Magnetic moments of Ho3Ag3Mn2S8 (P-4)

The starting structure is that of Ag3Cd2In3Te8 (P-4), with In replaced by Ho, Cd replaced by Mn, and Te replaced by S.

VASP relaxed the atoms and the lattice in PBE, with PBE PAW potentials (S, Mn_pv, Ag, Ho_3), a 520 eV cutoff, Gaussian smearing of 0.05 eV and 4×4×2 k-points along the computed cell's own vectors. The spins are collinear and spin–orbit coupling is left out, so no moment has an orbital part. An atom's moment is the part within a sphere round it, so the atoms' moments needn't add up to the cell's. In a test, such moments on V to Ni lay typically 0.2 to 0.4 μB from measured ordered moments. In a test, a search of spin orders like the one below ended with antiparallel spins for three in four known antiferromagnets, and with parallel ones for seven in eight ferromagnets.

Computing times, on virtual CPUs of a shared server
Method | k-points | Work | Runs | Total CPU time
PBE (VASP) | 4×4×2 | 1 cell of 16 atoms, relaxed | 7 | 1.7 h
A total includes any relaxation, mostly from another method's geometry, and further runs for band edges, spin states, other properties or references, whose cells and meshes can differ.

The 4f electrons of Ho are frozen in the core, as in Ho³⁺, so no computed moment includes theirs. By Hund's rules the free ion has 10 μB, from spin and orbit together, and a crystal's field can lower that. The PBE formation energy is against the pure elements, each relaxed by the same method. It includes the fitted corrections of Wang et al. (2021) that the Materials Project uses: −0.503 eV for each S. In a test on known compounds, such values lay typically 0.05 eV per atom from measured enthalpies, and over 0.18 in one case of ten. It doesn't show whether the crystal is stable against other compounds.

The crystal is tetragonal (P-4). Its 16-atom cell in POSCAR format:
Ho3Ag3Mn2S8
1.0
5.7282 0 0
0 5.7282 0
0 0 12.2134
S Mn Ag Ho
8 2 3 3
Direct
0.7543 0.254 0.3952
0.2485 0.7516 0.8683
0.2457 0.746 0.3952
0.7515 0.2484 0.8683
0.2484 0.2485 0.1317
0.746 0.7543 0.6048
0.7516 0.7515 0.1317
0.254 0.2457 0.6048
0.5 0.5 0.5
0 0 0.5
0 0.5 0.2622
0.5 0 0.7378
0 0 0
0.5 0 0.2644
0 0.5 0.7356
0.5 0.5 0

Spin moments in μB, without the 4f electrons of Ho, in the same order of atoms:
PBE: 0.00 0.00 0.00 0.00 0.00 0.00 0.00 0.00 4.08 −4.07 0.00 0.00 0.00 0.00 0.00 0.00

Property | Method and value
Net spin moment of the 16-atom cell, without the 4f electrons of Ho | PBE gives 0.00 μB
Formation energy | PBE gives −1.281 eV/atom
Volume | PBE gives 25.05 Å³ per atom

In PBE the state given has antiparallel spins that cancel, and a gap at the computed k-points. Its spins started with sizes of 5 μB on Mn. The crystal was first relaxed from a start with parallel spins, and one other pattern of signs was then tried at that geometry. That lay 141 meV per atom of Mn below the first state, so it was relaxed in its turn and is the one given. The first had parallel spins, with a net moment of 10.00 μB for this cell. An order that wasn't tried may lie lower. The relaxation kept the symmetry of the atoms and their starting spins. Any distortions of under 0.02 Å were then averaged out.